Relaxed structures: Fe8Si

Films of Fe8Si were cut with (100), (110) or (101) faces. Each has the bulk's composition, and bare surfaces. The in-plane lattice was held at the bulk's, and all atoms relaxed.

The (100) surface of Fe8Si (I4/mmm), 10.9 Å film, spin-polarized, relaxed in PBEsol (doubtful):
27
Lattice="7.2774 0 0 0 3.4474 0 0 0 22.7927" pbc="T T F"
Fe 0 0 6.503
Fe 2.421 0 6.586
Fe 4.856 0 6.586
Fe 1.201 1.724 7.71
Fe 6.076 1.724 7.71
Si 3.639 1.724 7.803
Fe 0 0 8.936
Fe 2.369 0 9.013
Fe 4.908 0 9.013
Fe 1.239 1.724 10.126
Fe 6.038 1.724 10.126
Fe 3.639 1.724 10.242
Si 0 0 11.396
Fe 2.477 0 11.396
Fe 4.8 0 11.396
Fe 3.639 1.724 12.55
Fe 1.239 1.724 12.667
Fe 6.038 1.724 12.667
Fe 2.369 0 13.78
Fe 4.908 0 13.78
Fe 0 0 13.857
Si 3.639 1.724 14.99
Fe 1.201 1.724 15.083
Fe 6.076 1.724 15.083
Fe 2.421 0 16.207
Fe 4.856 0 16.207
Fe 0 0 16.29

The (110) surface of Fe8Si (I4/mmm), 10.3 Å film, spin-polarized, relaxed in PBEsol:
18
Lattice="3.4474 0 0 -1.7237 5.1459 0 0 0 21.7032" pbc="T T F"
Fe 0 0 6.231
Fe 1.724 1.712 6.183
Fe 0 3.433 6.183
Si 1.724 0 8.049
Fe 0 1.714 8.022
Fe 1.724 3.432 8.022
Fe 0 0 9.877
Fe 1.724 1.7 9.904
Fe 0 3.446 9.904
Fe 1.724 0 11.826
Fe 0 1.7 11.8
Fe 1.724 3.446 11.8
Si 0 0 13.654
Fe 1.724 1.714 13.681
Fe 0 3.432 13.681
Fe 1.724 0 15.472
Fe 0 1.712 15.521
Fe 1.724 3.433 15.521
